Relaxed structures from a DFT study of interstitial F in GaP (F-43m)

They can include metastable forms, forms that only their symmetry keeps from distorting, and reference structures, such as a clean host or a free molecule. Many lattices were held, and may come from another functional.

A supercell with the defect (1 F, 32 Ga and 32 P atoms, charge -1), relaxed in r2SCAN:
65
Lattice="0 10.9335 0 -10.9335 0 0 0 0 10.9335" pbc="T T T"
Ga -2.759 2.736 0.004
Ga -5.477 5.456 0.012
Ga -0.004 5.491 0.004
Ga -8.197 8.174 0.004
Ga -2.724 8.209 0.012
Ga -5.442 10.929 0.004
P -6.854 4.079 1.345
P -1.345 9.588 1.345
P -9.566 1.367 1.442
P -4.099 1.367 1.383
P -1.364 4.098 1.364
P -9.566 6.834 1.383
P -4.099 6.834 1.365
P -6.834 9.569 1.364
Ga -5.477 2.744 2.724
Ga -8.189 5.456 2.724
Ga -2.733 5.465 2.733
Ga -5.468 8.2 2.733
Ga -0.012 8.209 2.724
Ga -2.724 10.921 2.724
Ga -0.004 2.736 2.759
Ga -8.197 10.929 2.759
P -6.815 1.367 4.099
P -1.383 1.367 4.099
P -9.566 4.117 4.099
P -4.099 4.099 4.099
P -6.834 6.834 4.099
P -1.365 6.834 4.099
P -9.566 9.55 4.099
P -4.099 9.568 4.099
Ga -8.196 2.736 5.442
Ga -0.004 10.929 5.442
Ga -2.724 2.744 5.477
Ga -5.468 5.465 5.468
Ga -0.012 5.456 5.477
Ga -8.189 8.209 5.477
Ga -2.733 8.2 5.468
Ga -5.477 10.921 5.477
P -9.566 1.367 6.756
P -4.099 1.367 6.816
P -6.834 4.098 6.834
P -9.566 6.834 6.816
P -4.099 6.834 6.834
P -1.364 9.569 6.834
P -1.344 4.079 6.854
P -6.854 9.588 6.854
Ga -5.442 2.736 8.196
Ga -8.197 5.491 8.197
Ga -2.724 5.456 8.189
Ga -5.477 8.209 8.189
Ga -0.004 8.174 8.197
Ga -2.759 10.929 8.197
Ga -8.264 0.063 8.264
Ga -10.87 2.669 8.264
F -9.566 1.366 9.566
P -6.756 1.367 9.566
P -1.442 1.367 9.566
P -4.099 4.117 9.566
P -9.566 4.177 9.566
P -6.816 6.834 9.566
P -1.383 6.834 9.566
P -9.566 9.491 9.566
P -4.099 9.55 9.566
Ga -10.87 0.063 10.87
Ga -8.264 2.669 10.87

A supercell with the defect (1 F, 108 Ga and 108 P atoms, charge -1), relaxed in r2SCAN:
217
Lattice="0 16.4002 0 -16.4002 0 0 0 0 16.4002" pbc="T T T"
Ga -5.466 -0.001 0.001
Ga -8.2 2.734 0.001
Ga -2.761 2.738 0.004
Ga -10.946 5.454 0.013
Ga -5.47 5.472 -0.001
Ga -0.004 5.494 0.004
Ga -13.666 8.2 0.001
Ga -8.201 8.199 0.002
Ga -2.738 8.204 -0.001
Ga -10.928 10.93 -0.001
Ga -5.465 10.935 0.002
Ga -0.001 10.934 0.001
Ga -13.662 13.639 0.004
Ga -8.196 13.662 -0.001
Ga -2.72 13.68 0.013
Ga -10.906 16.396 0.004
P -12.323 4.077 1.345
P -1.342 15.058 1.342
P -15.033 1.367 1.447
P -9.558 1.369 1.379
P -4.109 1.364 1.379
P -6.833 4.102 1.368
P -1.363 4.097 1.363
P -15.031 6.843 1.379
P -9.568 6.832 1.366
P -4.1 6.834 1.368
P -12.298 9.567 1.368
P -6.833 9.567 1.368
P -1.368 9.566 1.368
P -15.036 12.291 1.378
P -9.566 12.3 1.368
P -4.098 12.302 1.365
P -12.303 15.037 1.363
P -6.834 15.032 1.368
Ga -8.196 0.001 2.738
Ga -10.945 2.746 2.721
Ga -5.47 2.732 2.738
Ga -13.654 5.455 2.721
Ga -8.202 5.467 2.733
Ga -2.728 5.461 2.728
Ga -10.933 8.198 2.733
Ga -5.466 8.2 2.734
Ga 0.001 8.204 2.738
Ga -13.668 10.93 2.738
Ga -8.2 10.934 2.734
Ga -2.733 10.936 2.733
Ga -10.939 13.672 2.728
Ga -5.464 13.667 2.733
Ga -0.013 13.68 2.72
Ga -2.72 16.387 2.72
Ga -0.004 2.738 2.761
Ga -13.662 16.396 2.761
P -12.288 1.369 4.11
P -6.833 1.367 4.106
P -1.379 1.364 4.109
P -15.031 4.112 4.11
P -9.568 4.099 4.099
P -4.1 4.102 4.1
P -12.301 6.832 4.099
P -6.834 6.834 4.1
P -1.368 6.834 4.1
P -15.033 9.567 4.106
P -9.566 9.566 4.1
P -4.1 9.567 4.1
P -12.298 12.3 4.1
P -6.833 12.3 4.1
P -1.365 12.302 4.098
P -15.036 15.021 4.109
P -9.566 15.032 4.1
P -4.098 15.035 4.098
Ga -10.928 0.001 5.47
Ga -0.001 -0.001 5.466
Ga -13.666 2.734 5.467
Ga -8.201 2.735 5.466
Ga -2.738 2.732 5.47
Ga -10.933 5.467 5.465
Ga -5.466 5.467 5.466
Ga 0.001 5.472 5.47
Ga -13.665 8.199 5.466
Ga -8.2 8.2 5.467
Ga -2.734 8.2 5.466
Ga -10.933 10.934 5.466
Ga -5.466 10.934 5.466
Ga -0.002 10.935 5.465
Ga -13.668 13.662 5.47
Ga -8.2 13.666 5.466
Ga -2.733 13.667 5.464
Ga -5.465 16.398 5.465
P -15.033 1.367 6.833
P -9.56 1.367 6.834
P -4.106 1.367 6.833
P -12.298 4.102 6.834
P -6.833 4.102 6.833
P -1.368 4.102 6.833
P -15.033 6.84 6.834
P -9.566 6.834 6.833
P -4.1 6.834 6.834
P -12.298 9.567 6.833
P -6.833 9.567 6.833
P -1.368 9.567 6.833
P -15.033 12.294 6.833
P -9.566 12.3 6.834
P -4.1 12.3 6.833
P -12.298 15.032 6.833
P -6.833 15.032 6.833
P -1.368 15.032 6.834
Ga -13.666 -0.001 8.2
Ga -2.738 0.001 8.196
Ga -10.929 2.732 8.197
Ga -5.466 2.735 8.201
Ga -0.001 2.734 8.2
Ga -13.668 5.471 8.197
Ga -8.201 5.467 8.201
Ga -2.733 5.467 8.202
Ga -10.933 8.199 8.201
Ga -5.467 8.2 8.2
Ga -0.002 8.199 8.201
Ga -13.665 10.934 8.201
Ga -8.2 10.933 8.2
Ga -2.734 10.934 8.2
Ga -10.933 13.667 8.202
Ga -5.466 13.666 8.2
Ga 0.001 13.662 8.196
Ga -8.201 16.398 8.201
P -12.288 1.364 9.558
P -6.834 1.367 9.56
P -1.379 1.369 9.558
P -15.036 4.112 9.558
P -9.567 4.101 9.567
P -4.099 4.099 9.568
P -12.299 6.833 9.567
P -6.833 6.834 9.566
P -1.366 6.832 9.568
P -15.033 9.566 9.56
P -9.566 9.567 9.566
P -4.1 9.566 9.566
P -12.301 12.301 9.568
P -6.834 12.3 9.566
P -1.368 12.3 9.566
P -15.031 15.021 9.557
P -9.568 15.034 9.568
P -4.1 15.032 9.566
Ga -5.47 0.001 10.928
Ga -13.663 2.737 10.907
Ga -8.197 2.732 10.929
Ga -2.721 2.746 10.945
Ga -10.939 5.461 10.939
Ga -5.464 5.467 10.933
Ga -0.013 5.454 10.946
Ga -13.668 8.203 10.929
Ga -8.201 8.199 10.933
Ga -2.733 8.198 10.933
Ga -10.933 10.935 10.933
Ga -5.466 10.934 10.933
Ga 0.001 10.93 10.928
Ga -13.654 13.679 10.945
Ga -8.202 13.667 10.933
Ga -2.728 13.672 10.939
Ga -10.946 16.387 10.946
Ga -0.004 16.396 10.906
P -15.034 1.366 12.222
P -9.558 1.364 12.288
P -4.11 1.369 12.288
P -12.304 4.096 12.304
P -6.834 4.102 12.298
P -1.344 4.077 12.323
P -15.036 6.842 12.288
P -9.567 6.833 12.299
P -4.099 6.832 12.301
P -12.298 9.566 12.298
P -6.833 9.567 12.298
P -1.368 9.567 12.298
P -15.031 12.29 12.288
P -9.568 12.301 12.301
P -4.1 12.3 12.298
P -6.833 15.032 12.298
P -1.363 15.037 12.303
P -12.323 15.056 12.323
Ga -8.2 -0.001 13.666
Ga -13.732 0.064 13.732
Ga -16.336 2.668 13.732
Ga -10.907 2.737 13.663
Ga -5.467 2.734 13.666
Ga -13.663 5.493 13.663
Ga -8.197 5.471 13.668
Ga -2.721 5.455 13.654
Ga -10.929 8.203 13.668
Ga -5.466 8.199 13.665
Ga -0.001 8.2 13.666
Ga -13.666 10.933 13.666
Ga -8.201 10.934 13.665
Ga -2.738 10.93 13.668
Ga -0.004 13.639 13.662
Ga -10.945 13.679 13.654
Ga -5.47 13.662 13.668
Ga -2.761 16.396 13.662
F -15.036 1.364 15.036
P -12.222 1.366 15.034
P -6.833 1.367 15.033
P -1.447 1.367 15.033
P -9.558 4.112 15.036
P -4.11 4.112 15.031
P -15.034 4.178 15.034
P -12.288 6.842 15.036
P -6.834 6.84 15.033
P -1.379 6.843 15.031
P -15.033 9.567 15.033
P -9.56 9.566 15.033
P -4.106 9.567 15.033
P -12.288 12.29 15.031
P -6.833 12.294 15.033
P -1.378 12.291 15.036
P -15.033 14.953 15.033
P -9.557 15.021 15.031
P -4.109 15.021 15.036
Ga -16.331 0.069 16.331
Ga -13.732 2.668 16.336

A supercell with the defect (1 F, 32 Ga and 32 P atoms, charge -1), relaxed in HSE06 with r2SCAN's correction to the forces for the k-mesh:
65
Lattice="0 10.9251 0 -10.9251 0 0 0 0 10.9251" pbc="T T T"
Ga -2.756 2.734 0.004
Ga -5.472 5.452 0.011
Ga -0.004 5.487 0.004
Ga -8.19 8.169 0.004
Ga -2.722 8.202 0.011
Ga -5.438 10.921 0.004
P -6.848 4.076 1.344
P -1.344 9.58 1.344
P -9.559 1.366 1.438
P -4.096 1.366 1.381
P -1.363 4.095 1.363
P -9.559 6.828 1.381
P -4.096 6.828 1.364
P -6.829 9.561 1.363
Ga -5.472 2.742 2.722
Ga -8.183 5.452 2.722
Ga -2.731 5.461 2.731
Ga -5.464 8.194 2.731
Ga -0.011 8.202 2.722
Ga -2.722 10.913 2.722
Ga -0.004 2.734 2.756
Ga -8.19 10.921 2.756
P -6.811 1.366 4.096
P -1.381 1.366 4.096
P -9.559 4.114 4.096
P -4.096 4.096 4.096
P -6.829 6.828 4.096
P -1.364 6.828 4.096
P -9.559 9.543 4.096
P -4.096 9.561 4.096
Ga -8.19 2.734 5.438
Ga -0.004 10.921 5.438
Ga -2.722 2.742 5.472
Ga -5.464 5.461 5.464
Ga -0.011 5.452 5.472
Ga -8.183 8.203 5.472
Ga -2.731 8.194 5.464
Ga -5.472 10.913 5.472
P -9.559 1.366 6.753
P -4.096 1.366 6.811
P -6.829 4.095 6.829
P -1.343 4.076 6.848
P -9.559 6.828 6.811
P -4.096 6.828 6.829
P -6.848 9.581 6.848
P -1.363 9.561 6.829
Ga -5.438 2.734 8.19
Ga -8.191 5.486 8.191
Ga -2.721 5.452 8.183
Ga -5.472 8.203 8.183
Ga -0.004 8.169 8.19
Ga -2.756 10.921 8.19
Ga -8.255 0.06 8.255
Ga -10.864 2.669 8.255
F -9.559 1.365 9.559
P -6.753 1.366 9.559
P -1.438 1.366 9.559
P -4.096 4.114 9.559
P -9.559 4.171 9.559
P -6.811 6.828 9.559
P -1.381 6.828 9.559
P -9.559 9.486 9.559
P -4.096 9.543 9.559
Ga -10.865 0.06 10.865
Ga -8.254 2.67 10.864

A supercell with the defect (1 F, 32 Ga and 32 P atoms, charge -1), relaxed in PBEsol with r2SCAN's correction to the forces for the k-mesh:
65
Lattice="0 10.9486 0 -10.9486 0 0 0 0 10.9486" pbc="T T T"
Ga -2.764 2.741 0.005
Ga -5.484 5.464 0.013
Ga -0.005 5.499 0.005
Ga -8.207 8.184 0.005
Ga -2.727 8.221 0.013
Ga -5.449 10.943 0.005
P -6.865 4.083 1.345
P -1.343 9.605 1.343
P -9.579 1.369 1.443
P -4.105 1.369 1.386
P -1.365 4.104 1.365
P -9.579 6.843 1.386
P -4.104 6.844 1.366
P -6.844 9.583 1.365
Ga -5.484 2.749 2.728
Ga -8.199 5.463 2.728
Ga -2.736 5.473 2.736
Ga -5.475 8.212 2.736
Ga -0.013 8.221 2.727
Ga -2.727 10.935 2.727
Ga -0.005 2.74 2.764
Ga -8.207 10.943 2.764
P -6.824 1.369 4.105
P -1.386 1.369 4.105
P -9.579 4.124 4.105
P -4.105 4.105 4.105
P -6.843 6.843 4.105
P -1.366 6.844 4.104
P -9.579 9.562 4.105
P -4.104 9.582 4.104
Ga -8.208 2.74 5.449
Ga -0.005 10.943 5.449
Ga -2.728 2.749 5.485
Ga -5.476 5.472 5.476
Ga -0.013 5.464 5.484
Ga -8.199 8.22 5.485
Ga -2.736 8.212 5.476
Ga -5.484 10.935 5.484
P -9.579 1.369 6.768
P -4.105 1.369 6.824
P -6.844 4.104 6.844
P -9.579 6.843 6.824
P -4.105 6.843 6.843
P -1.365 9.583 6.844
P -1.344 4.083 6.865
P -6.865 9.604 6.865
Ga -5.449 2.74 8.208
Ga -8.208 5.499 8.208
Ga -2.728 5.463 8.199
Ga -5.485 8.22 8.199
Ga -0.005 8.184 8.207
Ga -2.764 10.944 8.208
Ga -8.273 0.06 8.273
Ga -10.888 2.675 8.273
F -9.581 1.366 9.581
P -6.768 1.369 9.579
P -1.443 1.369 9.579
P -4.105 4.124 9.579
P -9.579 4.18 9.579
P -6.824 6.843 9.579
P -1.386 6.843 9.579
P -9.579 9.505 9.579
P -4.105 9.562 9.579
Ga -10.886 0.062 10.886
Ga -8.273 2.675 10.888
